Monoclinic W2S2SeTe from first principles

The starting structure is that of WSe2 (P6_3/mmc), with 1/2 of the Se replaced by S and 1/4 of the Se replaced by Te in one ordered arrangement.

HSE06+D3: hybrid DFT (VASP), gave the structure
r2SCAN+D3(BJ): meta-GGA DFT (VASP), relaxed for itself
PET-OMat-S+D3(BJ): machine-learned potential, relaxed for itself

Computing times, on virtual CPUs of a shared AMD EPYC server
Method | k-points | One run
HSE06+D3 (VASP) | 4×2×4 | not given
r2SCAN+D3(BJ) (VASP) | 8×5×8 | not given
MS-B86bl (VASP) | 8×5×8 | not given
GLLB-SC (GPAW) | 8×5×8 | 21 min on 8 CPUs
r2SCAN (VASP) | 8×5×8 | not given
N12-SX (VASP) | 4×3×4 | not given
PET-OMat-S+D3(BJ) | n/a | under 1 s on 1 CPU
One run is the wall time to compute the 12-atom cell from scratch, at fixed geometry with those k-points, plus any analysis of its bands, orbitals and charges, which differs between methods. Semilocal runs correct the energies, forces and stresses of HSE06+D3 (VASP) for a coarse k-mesh, and a single run's time leaves them out.

Spin-orbit coupling is left out of the properties listed below, though the crystal holds Te and W. The formation energy's elemental references include the S8 molecule. HSE06+D3 (VASP): In tests on layered crystals, this functional mostly had a layer's own lattice within 1%, but put the layers 2 to 3% too far apart. The HSE06+D3 k-mesh is coarse, which can put its gap about 0.1 eV off.

Property | Method and value
Band gap (eV) | HSE06+D3 gives 1.36, r2SCAN+D3(BJ) gives 0.90
Formation energy (eV/atom) | r2SCAN+D3(BJ) gives −0.637, PET-OMat-S+D3(BJ) gives −0.614
Volume per atom (Å³) | HSE06+D3 gives 20.20, r2SCAN+D3(BJ) gives 20.46, PET-OMat-S+D3(BJ) gives 19.96
Bulk modulus (GPa) | PET-OMat-S+D3(BJ) gives 58

In HSE06+D3 the gap is indirect; the valence edge is mainly W d.

At 0 K, PET-OMat-S+D3(BJ) finds no imaginary vibration in a supercell of 24 atoms.

The crystal is monoclinic (Cm). Its primitive cell in fractional coordinates:
a, b, c = 3.259, 5.619, 13.648 Å; α, β, γ = 77.8°, 96.86°, 90°
S 0.9315 0.7413 0.8631
S 0.8158 0.8607 0.6315
S 0.5635 0.7622 0.1271
S 0.0648 0.2648 0.1296
Se 0.6845 0.6408 0.3689
Se 0.312 0.3629 0.6239
Te 0.4455 0.2253 0.8909
Te 0.1931 0.1308 0.3863
W 0.8738 0.4756 0.7476
W 0.6207 0.036 0.2413
W 0.3738 0.9576 0.7476
W 0.121 0.5421 0.2421